Relaxed structures: HfTiO4

A uniaxial stress strained HfTiO4 along [001]. Positive strain is tensile. The atoms and the rest of the lattice relaxed, so that the only stress is the imposed one.

HfTiO4 (I-4m2), +3% uniaxial strain along [001], relaxed in PBEsol (VASP):
{"group": "I-4m2", "cell": {"a": 3.842, "c": 10.326}, "sites": [["Hf", "2a", 0, 0, 0], ["O", "4e", 0, 0, 0.2092], ["O", "4f", 0, 0.5, 0.5569], ["Ti", "2d", 0, 0.5, 0.75]]}

HfTiO4 (I-4m2), +3% uniaxial strain along [001], other dimensions held, relaxed in PBEsol (VASP):
{"group": "I-4m2", "cell": {"a": 3.878, "c": 10.326}, "sites": [["Hf", "2a", 0, 0, 0], ["O", "4e", 0, 0, 0.2091], ["O", "4f", 0, 0.5, 0.5565], ["Ti", "2d", 0, 0.5, 0.75]]}
